Relaxed structures: Y6Si2PTe3

One point defect at a time was put into Y6Si2PTe3: Te vacancy (site 1 of 2); Te vacancy (site 2 of 2). The perfect cell has 36 atoms. Its lattice was held, and the atoms relaxed.

A neutral Te vacancy (site 1 of 2) in Y6Si2PTe3 (C2/m), 36-atom cell, relaxed in r2SCAN:
{"group": "P-1", "cell": {"a": 9.546, "b": 11.114, "c": 11.244, "alpha": 64.94, "beta": 86.83, "gamma": 65.43}, "sites": [["P", "1f", 0.5, 0, 0.5], ["P", "2i", 0.1644, 0.3332, 0.1661], ["Si", "2i", 0.0558, 0.7759, 0.0551], ["Si", "2i", 0.2797, 0.8881, 0.2763], ["Si", "2i", 0.3886, 0.4425, 0.3883], ["Te", "2i", 0.0569, 0.2771, 0.5544], ["Te", "2i", 0.1696, 0.8308, 0.6692], ["Te", "2i", 0.2778, 0.39, 0.7805], ["Te", "2i", 0.3912, 0.9404, 0.8886], ["Y", "2i", 0.0367, 0.0284, 0.8184], ["Y", "2i", 0.0757, 0.5258, 0.2913], ["Y", "2i", 0.1459, 0.5845, 0.9317], ["Y", "2i", 0.1873, 0.0801, 0.4021], ["Y", "2i", 0.2585, 0.1403, 0.0414], ["Y", "2i", 0.297, 0.638, 0.5152], ["Y", "2i", 0.3712, 0.6924, 0.1505], ["Y", "2i", 0.408, 0.1925, 0.6261], ["Y", "2i", 0.4775, 0.2511, 0.2651]]}

A neutral Te vacancy (site 1 of 2) in Y6Si2PTe3 (C2/m), 36-atom cell, relaxed in PBEsol:
{"group": "P-1", "cell": {"a": 9.408, "b": 10.95, "c": 11.077, "alpha": 64.94, "beta": 86.87, "gamma": 65.41}, "sites": [["P", "1f", 0.5, 0, 0.5], ["P", "2i", 0.1644, 0.3334, 0.1662], ["Si", "2i", 0.0558, 0.7762, 0.0552], ["Si", "2i", 0.2799, 0.8876, 0.276], ["Si", "2i", 0.3885, 0.4429, 0.3884], ["Te", "2i", 0.0564, 0.2773, 0.5548], ["Te", "2i", 0.1696, 0.8307, 0.6693], ["Te", "2i", 0.2781, 0.3897, 0.7798], ["Te", "2i", 0.3904, 0.941, 0.889], ["Y", "2i", 0.0383, 0.0281, 0.8173], ["Y", "2i", 0.0744, 0.5252, 0.2921], ["Y", "2i", 0.1451, 0.5842, 0.9307], ["Y", "2i", 0.1866, 0.0808, 0.403], ["Y", "2i", 0.2601, 0.1411, 0.0408], ["Y", "2i", 0.2955, 0.6382, 0.5165], ["Y", "2i", 0.3723, 0.6927, 0.1499], ["Y", "2i", 0.4067, 0.1917, 0.6268], ["Y", "2i", 0.478, 0.2494, 0.2656]]}

A neutral Te vacancy (site 2 of 2) in Y6Si2PTe3 (C2/m), 36-atom cell, relaxed in r2SCAN:
35
Lattice="-2.2159 -4.2014 8.2806 -7.0961 -2.1007 -8.292 9.312 -6.3021 0.0113" pbc="T T T"
Te -1.236 -6.271 -6.91
Si -4.731 -4.197 -5.547
Y -1.975 -4.187 -4.692
Te 1.108 -8.403 -4.142
Y 4.196 -8.404 -3.599
Y -5.122 -6.303 -3.607
Si -2.357 -6.288 -2.765
Si -2.356 -2.119 -2.727
Y 0.367 -10.505 -1.914
Y 0.352 -6.303 -1.901
Y 0.363 -2.098 -1.911
Te 3.453 -6.301 -1.372
Te -5.838 -4.221 -1.365
Y -2.726 -8.383 -0.837
Y 6.576 -6.3 -0.816
Y -2.729 -4.224 -0.821
P 0.001 -8.407 -0.004
P -9.294 -6.301 -0.009
P 0.002 -4.198 -0.001
Y 2.741 -8.41 0.841
Y -6.584 -6.3 0.834
Y 2.742 -4.197 0.843
Te 5.857 -8.435 1.387
Y -0.36 -10.495 1.903
Y -0.38 -6.305 1.884
Y -0.36 -2.106 1.903
Si 2.365 -10.507 2.75
Si 2.323 -6.304 2.738
Y 5.114 -6.303 3.597
Y -4.198 -4.211 3.609
Te -1.121 -8.386 4.122
Te -1.124 -4.219 4.117
Y 1.97 -8.402 4.689
Si 4.74 -8.397 5.55
Te 1.262 -6.284 6.93

A neutral Te vacancy (site 2 of 2) in Y6Si2PTe3 (C2/m), 36-atom cell, relaxed in PBEsol:
35
Lattice="-2.1857 -4.1366 8.1623 -6.99 -2.0683 -8.171 9.1757 -6.2048 0.0087" pbc="T T T"
Te -1.224 -6.175 -6.808
Si -4.658 -4.131 -5.462
Y -1.935 -4.122 -4.631
Te 1.093 -8.273 -4.085
Y 4.117 -8.272 -3.536
Y -5.059 -6.206 -3.54
Si -2.321 -6.189 -2.728
Si -2.327 -2.087 -2.686
Y 0.377 -10.343 -1.887
Y 0.365 -6.207 -1.874
Y 0.371 -2.065 -1.885
Te 3.41 -6.204 -1.351
Te -5.746 -4.155 -1.347
Y -2.686 -8.26 -0.817
Y 6.477 -6.201 -0.789
Y -2.689 -4.155 -0.799
P 0.002 -8.275 -0.004
P -9.158 -6.204 -0.008
P 0.002 -4.136 -0.002
Y 2.706 -8.283 0.813
Y -6.496 -6.203 0.807
Y 2.707 -4.131 0.816
Te 5.764 -8.302 1.366
Y -0.373 -10.33 1.872
Y -0.374 -6.208 1.858
Y -0.372 -2.075 1.872
Si 2.331 -10.346 2.714
Si 2.29 -6.207 2.703
Y 5.054 -6.208 3.532
Y -4.129 -4.144 3.553
Te -1.104 -8.257 4.065
Te -1.107 -4.153 4.058
Y 1.926 -8.274 4.635
Si 4.667 -8.268 5.466
Te 1.247 -6.189 6.829
